Crystal record: Cu2CdSnSeTe3 (P1)

Cu2CdSnSeTe3 was modelled from Cu2CdSnSeTe3 (Cm) by rearranging the Se and Te atoms into a pattern of space group P1.

How was it computed?
VASP relaxed the cell in r2SCAN, with PBE PAW potentials (Cu, Se, Cd, Sn_d, Te), a 500 eV cutoff, Gaussian smearing of 0.1 eV. That geometry also served for the hybrid HSE06 (VASP). A copy was also relaxed with PBEsol (GPAW).

Computing times, on virtual CPUs of a shared Intel Xeon server
Method | k-points | One run
r2SCAN (VASP) | 4×4×4 | not given
r2SCAN (GPAW) | 4×4×4 | 30 min on 8 CPUs
PBEsol (GPAW) | 4×4×4 | 3.7 min on 8 CPUs
HSE06 (VASP) | 2×2×2 | not given
One run is the wall time to compute the 16-atom cell from scratch, at fixed geometry with those k-points, plus any analysis of its bands, orbitals and charges, which differs between methods.

Spin-orbit coupling is left out of the properties listed below, though the crystal holds Te.

Where are the atoms?
The crystal is triclinic (P1). Its primitive cell in extended XYZ format, in Å:
16
Lattice="-0.0107 -4.3636 -6.0842 -0.0127 4.3426 -6.0692 8.7078 -0.0037 0.0168" pbc="T T T"
Cu 4.252 2.039 -5.948
Cu 0.009 -2.413 -6.211
Cu 4.371 -2.296 -6.067
Cu 0.107 2.142 -6.087
Se 0.089 -0.132 -1.355
Se 2.144 1.987 -4.717
Te 4.323 -0.109 -7.393
Te 4.301 -0.132 -1.288
Te 0.004 -0.115 -7.399
Te 6.576 -2.28 -4.77
Te 6.562 2.094 -4.748
Te 2.153 -2.268 -4.786
Cd 6.627 -0.104 -2.938
Cd 2.165 -0.224 -9.215
Sn 2.102 -0.061 -3.048
Sn 6.523 -0.092 -9.095

What is known of its stability?
At 0 K, the machine-learned potential MACE-MPA-0 finds no imaginary vibration at the zone centre. In r2SCAN another ordering, of space group Cm, lies 2 meV/atom lower.

What does the calculation predict?
Property | Method and value
Band gap (eV) | r2SCAN gives 0.03, HSE06 gives 0.49, PBEsol gives 0.00
Formation energy (eV/atom) | r2SCAN gives −0.310, PBEsol gives −0.207
Volume per atom (Å³) | r2SCAN gives 28.79, PBEsol gives 27.96

The r2SCAN gap is so narrow that the bands may be crossed or inverted.